Relaxed structures: CuGaSSe

Biaxial strain was applied to CuGaSSe in the (001) plane. Positive strain is tensile. Indices refer to the conventional cell of the ordered crystal (Pmm2). On the tetragonal axes of the simpler crystal in which S and Se aren't told apart, (001) is of the type {001}. The atoms and the rest of the lattice relaxed, so that the only stress is the imposed one.

CuGaSSe (Pmm2), -2% biaxial strain in the (001) plane, relaxed in PBE (GPAW):
{"group": "Pmm2", "cell": {"a": 3.78, "b": 3.835, "c": 5.708}, "sites": [["Cu", "1c", 0.5, 0, 0.2715], ["Ga", "1b", 0, 0.5, 0.737], ["S", "1d", 0.5, 0.5, 0.4891], ["Se", "1a", 0, 0, 0.0024]]}

CuGaSSe (Pmm2), -1% biaxial strain in the (001) plane, relaxed in PBE (GPAW):
{"group": "Pmm2", "cell": {"a": 3.819, "b": 3.874, "c": 5.643}, "sites": [["Cu", "1c", 0.5, 0, 0.2719], ["Ga", "1b", 0, 0.5, 0.7369], ["S", "1d", 0.5, 0.5, 0.4884], ["Se", "1a", 0, 0, 0.0029]]}

CuGaSSe (Pmm2), +1% biaxial strain in the (001) plane, relaxed in PBE (GPAW):
{"group": "Pmm2", "cell": {"a": 3.896, "b": 3.952, "c": 5.514}, "sites": [["Cu", "1c", 0.5, 0, 0.2723], ["Ga", "1b", 0, 0.5, 0.7366], ["S", "1d", 0.5, 0.5, 0.487], ["Se", "1a", 0, 0, 0.0042]]}

CuGaSSe (Pmm2), +2% biaxial strain in the (001) plane, relaxed in PBE (GPAW):
{"group": "Pmm2", "cell": {"a": 3.935, "b": 3.992, "c": 5.449}, "sites": [["Cu", "1c", 0.5, 0, 0.2724], ["Ga", "1b", 0, 0.5, 0.7364], ["S", "1d", 0.5, 0.5, 0.4863], ["Se", "1a", 0, 0, 0.0049]]}

CuGaSSe (Pmm2), +2% biaxial strain in the (001) plane, other dimensions held, relaxed in PBE (GPAW):
{"group": "Pmm2", "cell": {"a": 3.935, "b": 3.992, "c": 5.578}, "sites": [["Cu", "1c", 0.5, 0, 0.2722], ["Ga", "1b", 0, 0.5, 0.7367], ["S", "1d", 0.5, 0.5, 0.4876], ["Se", "1a", 0, 0, 0.0034]]}
